Relaxed structures: Mg2In

In Mg2In, every Mg atom was replaced by Al, Zn or Ag. Each began in the structure of Mg2In, and the atoms and the lattice relaxed within its symmetry.

Mg2In (Pmmn), relaxed in mBEEF (VASP):
{"group": "Pmmn", "origin": 2, "cell": {"a": 3.342, "b": 4.842, "c": 8.348}, "sites": [["In", "2a", 0.25, 0.25, 0.2403], ["Mg", "2a", 0.25, 0.25, 0.8884], ["Mg", "2b", 0.25, 0.75, 0.4498]]}

Mg2In (Pmmn), relaxed in LDA (CP2K):
{"group": "Pmmn", "origin": 2, "cell": {"a": 3.375, "b": 4.836, "c": 8.226}, "sites": [["In", "2a", 0.25, 0.25, 0.2403], ["Mg", "2a", 0.25, 0.25, 0.8885], ["Mg", "2b", 0.25, 0.75, 0.4492]]}

Al2In (Pmmn), relaxed in mBEEF (VASP):
{"group": "Pmmn", "origin": 2, "cell": {"a": 2.973, "b": 4.737, "c": 8.355}, "sites": [["Al", "2a", 0.25, 0.25, 0.7415], ["Al", "2b", 0.25, 0.75, 0.5464], ["In", "2a", 0.25, 0.25, 0.1162]]}

Al2In (Pmmn), relaxed in LDA (CP2K):
{"group": "Pmmn", "origin": 2, "cell": {"a": 2.952, "b": 4.706, "c": 8.307}, "sites": [["Al", "2a", 0.25, 0.25, 0.7416], ["Al", "2b", 0.25, 0.75, 0.5429], ["In", "2a", 0.25, 0.25, 0.1147]]}

Zn2In (Pmmn), relaxed in LDA (CP2K):
{"group": "Pmmn", "origin": 2, "cell": {"a": 2.838, "b": 4.002, "c": 9.482}, "sites": [["In", "2a", 0.25, 0.25, 0.242], ["Zn", "2a", 0.25, 0.25, 0.9356], ["Zn", "2b", 0.25, 0.75, 0.4687]]}

Ag2In (Pmmn), unstable to distortion according to a learned potential, relaxed in PBEsol (our DFT code):
{"group": "Pmmn", "origin": 2, "cell": {"a": 2.971, "b": 4.68, "c": 7.967}, "sites": [["Ag", "2a", 0.25, 0.25, 0.8872], ["Ag", "2b", 0.25, 0.75, 0.4393], ["In", "2a", 0.25, 0.25, 0.2408]]}

Ag2In (Pmmn), unstable to distortion according to a learned potential, relaxed in mBEEF (VASP):
{"group": "Pmmn", "origin": 2, "cell": {"a": 3.016, "b": 4.732, "c": 8.044}, "sites": [["Ag", "2a", 0.25, 0.25, 0.8848], ["Ag", "2b", 0.25, 0.75, 0.4402], ["In", "2a", 0.25, 0.25, 0.2412]]}

Ag2In (Pmmn), unstable to distortion according to a learned potential, relaxed in LDA (CP2K):
{"group": "Pmmn", "origin": 2, "cell": {"a": 2.948, "b": 4.64, "c": 7.901}, "sites": [["Ag", "2a", 0.25, 0.25, 0.8873], ["Ag", "2b", 0.25, 0.75, 0.4393], ["In", "2a", 0.25, 0.25, 0.2405]]}

Al2In (Pmmn), held on the lattice of Mg2In, relaxed in PBEsol (our DFT code):
{"group": "Pmmn", "origin": 2, "cell": {"a": 3.366, "b": 4.847, "c": 8.276}, "sites": [["Al", "2a", 0.25, 0.25, 0.7371], ["Al", "2b", 0.25, 0.75, 0.5391], ["In", "2a", 0.25, 0.25, 0.1198]]}

Al2In (Pmmn), held on the lattice of Mg2In, relaxed in mBEEF (VASP):
{"group": "Pmmn", "origin": 2, "cell": {"a": 3.343, "b": 4.844, "c": 8.343}, "sites": [["Al", "2a", 0.25, 0.25, 0.7305], ["Al", "2b", 0.25, 0.75, 0.5435], ["In", "2a", 0.25, 0.25, 0.1246]]}

Al2In (Pmmn), held on the lattice of Mg2In, relaxed in LDA (CP2K):
{"group": "Pmmn", "origin": 2, "cell": {"a": 3.374, "b": 4.836, "c": 8.228}, "sites": [["Al", "2a", 0.25, 0.25, 0.7346], ["Al", "2b", 0.25, 0.75, 0.5385], ["In", "2a", 0.25, 0.25, 0.1204]]}
